Relaxed structures: Li2La2Ti3O10

Biaxial strain was applied to Li2La2Ti3O10 in the (110) plane. Positive strain is tensile. Indices refer to the conventional cell of the ordered crystal (I4/mmm). The atoms and the rest of the lattice relaxed, so that the only stress is the imposed one.

Li2La2Ti3O10 (I4/mmm), unstable to distortion according to a learned potential, relaxed in PBEsol (VASP):
{"group": "I4/mmm", "cell": {"a": 3.836, "c": 26.245}, "sites": [["La", "4e", 0, 0, 0.4189], ["Li", "4d", 0, 0.5, 0.25], ["O", "4c", 0, 0.5, 0], ["O", "4e", 0, 0, 0.0731], ["O", "4e", 0, 0, 0.2257], ["O", "8g", 0, 0.5, 0.1429], ["Ti", "2a", 0, 0, 0], ["Ti", "4e", 0, 0, 0.1582]]}

Li2La2Ti3O10 (I4/mmm), -0.75% biaxial strain in the (110) plane, relaxed in PBEsol (VASP):
{"group": "Fmmm", "cell": {"a": 5.385, "b": 5.452, "c": 26.049}, "sites": [["La", "8i", 0, 0, 0.4185], ["Li", "8f", 0.25, 0.25, 0.25], ["O", "8e", 0.25, 0.25, 0], ["O", "8i", 0, 0, 0.0735], ["O", "8i", 0, 0, 0.2267], ["O", "16j", 0.25, 0.25, 0.1436], ["Ti", "4a", 0, 0, 0], ["Ti", "8i", 0, 0, 0.1588]]}

Li2La2Ti3O10 (I4/mmm), +0.75% biaxial strain in the (110) plane, relaxed in PBEsol (VASP):
{"group": "Fmmm", "cell": {"a": 5.4, "b": 5.466, "c": 26.442}, "sites": [["La", "8i", 0, 0, 0.4192], ["Li", "8f", 0.25, 0.25, 0.25], ["O", "8e", 0.25, 0.25, 0], ["O", "8i", 0, 0, 0.0727], ["O", "8i", 0, 0, 0.2247], ["O", "16j", 0.25, 0.25, 0.1422], ["Ti", "4a", 0, 0, 0], ["Ti", "8i", 0, 0, 0.1575]]}

Li2La2Ti3O10 (I4/mmm), +1.5% biaxial strain in the (110) plane, relaxed in PBEsol (VASP):
{"group": "Fmmm", "cell": {"a": 5.375, "b": 5.507, "c": 26.639}, "sites": [["La", "8i", 0, 0, 0.4195], ["Li", "8f", 0.25, 0.25, 0.25], ["O", "8e", 0.25, 0.25, 0], ["O", "8i", 0, 0, 0.0724], ["O", "8i", 0, 0, 0.2237], ["O", "16j", 0.25, 0.25, 0.1416], ["Ti", "4a", 0, 0, 0], ["Ti", "8i", 0, 0, 0.1569]]}

Li2La2Ti3O10 (I4/mmm), +1.5% biaxial strain in the (110) plane, other dimensions held, relaxed in PBEsol (VASP):
{"group": "Fmmm", "cell": {"a": 5.425, "b": 5.507, "c": 26.639}, "sites": [["La", "8i", 0, 0, 0.4195], ["Li", "8f", 0.25, 0.25, 0.25], ["O", "8e", 0.25, 0.25, 0], ["O", "8i", 0, 0, 0.0723], ["O", "8i", 0, 0, 0.2233], ["O", "16j", 0.25, 0.25, 0.1413], ["Ti", "4a", 0, 0, 0], ["Ti", "8i", 0, 0, 0.1564]]}
